Relaxed structures: Cd3Ta

In Cd3Ta at 8 GPa, every Ta atom was replaced by Ti or In. Each began in the structure of Cd3Ta, and the atoms and the lattice relaxed at 8 GPa within its symmetry.

Cd3Ti (Fm-3m), at 8 GPa, relaxed in PBE (GPAW):
{"group": "Fm-3m", "cell": {"a": 6.641}, "sites": [["Cd", "4b", 0, 0, 0.5], ["Cd", "8c", 0.25, 0.25, 0.25], ["Ti", "4a", 0, 0, 0]]}
